Relaxed structures: Cd7S4Se3

One point defect at a time was put into Cd7S4Se3: S vacancy (site 3 of 4); Se vacancy (site 3 of 3); Cd vacancy (site 3 of 7). The perfect cell has 42 atoms. Its lattice was held, and the atoms relaxed.

A neutral S vacancy (site 3 of 4) in Cd7S4Se3 (R3m), 42-atom cell, relaxed in PBEsol:
41
Lattice="-6.2904 3.6318 0 6.2904 3.6318 0 -2.0968 -1.2106 -24.0082" pbc="T T T"
S 0.008 0.004 -23.267
S 2.104 3.636 -23.267
S -2.102 3.629 -23.25
Cd -0.038 -0.003 -20.735
Cd -2.169 3.59 -20.712
Cd 2.076 3.6 -20.735
Se -0.05 4.813 -19.782
Se -2.134 1.17 -19.685
Se 2.043 1.199 -19.685
Cd -0.155 4.753 -17.17
Cd -2.133 1.086 -17.028
Cd 1.97 1.242 -17.028
Se -4.297 2.362 -16.247
Se -0.139 2.413 -15.986
Se -2.173 5.936 -15.986
Cd -4.728 2.113 -13.718
Cd -0.356 2.649 -13.288
Cd -2.078 5.63 -13.288
S -0.138 0.04 -12.784
S 2.063 3.492 -12.784
Cd -1.881 3.756 -10.96
Cd -6.146 3.699 -10.247
Cd 2.227 3.723 -10.247
Se -1.956 1.457 -9.519
Se -3.909 4.841 -9.519
Se 0.04 4.865 -9.417
Cd -1.992 1.321 -6.858
Cd -4.045 4.877 -6.858
Cd 0.074 4.885 -6.781
S -4.105 2.472 -5.995
S 0.133 2.453 -6.004
S 4.287 2.521 -6.004
Cd 0.063 2.441 -3.462
Cd -4.137 2.454 -3.455
Cd 4.243 2.466 -3.462
S -6.237 3.657 -2.619
S -2.038 3.666 -2.642
S 2.145 3.665 -2.619
Cd -6.283 3.629 -0.078
Cd -2.089 3.636 -0.1
Cd 2.099 3.64 -0.078

A neutral S vacancy (site 3 of 4) in Cd7S4Se3 (R3m), 42-atom cell, relaxed in r2SCAN:
41
Lattice="-6.3473 3.6646 0 6.3473 3.6646 0 -2.1158 -1.2215 -24.2202" pbc="T T T"
S 0.008 0.005 -23.469
S -2.12 3.662 -23.453
S 2.124 3.669 -23.469
Cd -0.036 -0.001 -20.914
Cd -2.186 3.624 -20.893
Cd 2.097 3.634 -20.914
Se -0.048 4.858 -19.958
Se -2.151 1.183 -19.862
Se 2.065 1.21 -19.862
Cd -0.151 4.799 -17.323
Cd -2.149 1.1 -17.181
Cd 1.994 1.253 -17.181
Se -4.33 2.386 -16.388
Se -0.135 2.437 -16.137
Se -2.189 5.994 -16.137
Cd -4.759 2.139 -13.84
Cd -0.358 2.666 -13.413
Cd -2.102 5.686 -13.413
S -0.132 0.035 -12.899
S 2.08 3.533 -12.899
Cd -1.905 3.786 -11.049
Cd -6.207 3.731 -10.335
Cd 2.243 3.753 -10.335
Se -1.979 1.46 -9.6
Se -3.957 4.886 -9.6
Se 0.041 4.91 -9.5
Cd -2.014 1.33 -6.919
Cd -4.087 4.92 -6.919
Cd 0.071 4.927 -6.843
S 0.129 2.473 -6.055
S 4.322 2.54 -6.055
S -4.145 2.493 -6.046
Cd -4.176 2.475 -3.485
Cd 0.062 2.463 -3.491
Cd 4.279 2.487 -3.491
S -2.058 3.698 -2.663
S -6.295 3.689 -2.64
S 2.163 3.698 -2.64
Cd -6.339 3.663 -0.078
Cd -2.108 3.669 -0.1
Cd 2.119 3.673 -0.078

A neutral Se vacancy (site 3 of 3) in Cd7S4Se3 (R3m), 42-atom cell, relaxed in PBEsol:
41
Lattice="-6.2904 3.6318 0 6.2904 3.6318 0 -2.0968 -1.2106 -24.0082" pbc="T T T"
Cd -4.225 2.442 -23.91
Cd 0.013 2.429 -23.923
Cd -2.094 6.015 -23.91
S -0.051 0.026 -23.061
S -2.1 3.574 -23.061
S 2.134 3.653 -23.092
Cd -0.345 0.215 -20.501
Cd -2.083 3.225 -20.501
Cd 2.349 3.778 -20.54
Se -4.189 4.821 -19.852
Se -0.016 4.858 -19.852
Cd -2.078 1.221 -17.966
Cd 2.108 1.218 -17.205
Cd 0.012 4.849 -17.205
Se -4.039 2.345 -16.454
Se 4.205 2.593 -16.454
Se -0.126 2.348 -16.445
Cd -4.141 2.398 -13.786
Cd -0.038 2.399 -13.779
Cd 4.2 2.478 -13.786
S -6.252 3.616 -12.939
S 2.072 3.618 -12.938
S -2.091 3.673 -12.939
Cd -6.279 3.627 -10.392
Cd -2.095 3.643 -10.392
Cd 2.093 3.63 -10.391
Se -2.092 1.213 -9.386
Se 2.098 1.213 -9.362
Se 0.003 4.842 -9.362
Cd -2.092 1.213 -6.718
Cd 2.092 1.214 -6.698
Cd 0 4.837 -6.698
S -4.191 2.42 -5.869
S 4.194 2.424 -5.869
S -0.003 2.419 -5.844
Cd -4.194 2.421 -3.317
Cd -0.006 2.418 -3.281
Cd 4.193 2.421 -3.317
S -6.291 3.617 -2.458
S -2.11 3.639 -2.458
S 2.103 3.635 -2.466

A neutral Cd vacancy (site 3 of 7) in Cd7S4Se3 (R3m), 42-atom cell, relaxed in PBEsol:
41
Lattice="-6.2904 3.6318 0 6.2904 3.6318 0 -2.0968 -1.2106 -24.0082" pbc="T T T"
S 0 0 -23.327
S -2.097 3.631 -23.327
S 2.097 3.632 -23.329
Cd -0.003 0.001 -20.816
Cd -2.098 3.629 -20.816
Cd 2.098 3.632 -20.818
Se -2.098 1.21 -19.806
Se 2.096 1.21 -19.815
Se -0.001 4.842 -19.815
Cd -2.099 1.209 -17.173
Cd 2.095 1.21 -17.186
Cd -0.002 4.841 -17.186
Se -4.199 2.422 -16.192
Se 0.001 2.422 -16.192
Se -2.098 6.048 -16.192
Cd -4.2 2.426 -13.534
Cd 0.008 2.426 -13.534
Cd -2.096 6.045 -13.534
S -0.009 0.006 -12.75
S -2.096 3.621 -12.75
S 2.108 3.638 -12.749
Cd -0.103 0.061 -10.197
Cd -2.096 3.513 -10.197
Cd 2.2 3.691 -10.196
Se 2.098 1.211 -9.333
Se 0 4.843 -9.333
Se -2.097 1.21 -9.007
Cd 2.098 1.212 -6.622
Cd 0.002 4.843 -6.622
S -4.174 2.412 -6.019
S -0.016 2.412 -6.019
S 4.195 2.442 -6.019
Cd -4.184 2.416 -3.532
Cd -0.009 2.416 -3.532
Cd 4.194 2.432 -3.532
S -6.288 3.631 -2.668
S -2.096 3.635 -2.668
S 2.095 3.631 -2.668
Cd -6.29 3.631 -0.156
Cd -2.097 3.633 -0.156
Cd 2.097 3.632 -0.156

A neutral Cd vacancy (site 3 of 7) in Cd7S4Se3 (R3m), 42-atom cell, relaxed in r2SCAN:
41
Lattice="-6.3473 3.6646 0 6.3473 3.6646 0 -2.1158 -1.2215 -24.2202" pbc="T T T"
S 0 0 -23.523
S -2.116 3.664 -23.523
S 2.116 3.665 -23.525
Cd -0.002 0.001 -20.989
Cd -2.116 3.662 -20.989
Cd 2.117 3.665 -20.991
Se -2.117 1.221 -19.979
Se 2.115 1.222 -19.987
Se 0 4.886 -19.987
Cd -2.117 1.221 -17.325
Cd 2.115 1.222 -17.337
Cd 0 4.886 -17.337
Se -4.235 2.445 -16.342
Se 0.002 2.444 -16.342
Se -2.116 6.104 -16.342
Cd -4.238 2.447 -13.666
Cd 0.006 2.447 -13.666
Cd -2.116 6.1 -13.666
S -0.009 0.005 -12.876
S -2.116 3.654 -12.876
S 2.125 3.67 -12.876
Cd -0.092 0.053 -10.3
Cd -2.116 3.559 -10.3
Cd 2.207 3.717 -10.3
Se 2.116 1.221 -9.426
Se 0 4.886 -9.426
Se -2.116 1.221 -9.149
Cd 2.117 1.222 -6.693
Cd 0.001 4.887 -6.693
S -4.231 2.444 -6.054
S 0.002 2.444 -6.054
S -2.115 6.107 -6.054
Cd -4.219 2.436 -3.548
Cd -0.012 2.436 -3.547
Cd 4.232 2.457 -3.548
S -6.344 3.663 -2.677
S -2.116 3.668 -2.677
S 2.113 3.663 -2.677
Cd -6.347 3.664 -0.146
Cd -2.116 3.665 -0.146
Cd 2.115 3.664 -0.145
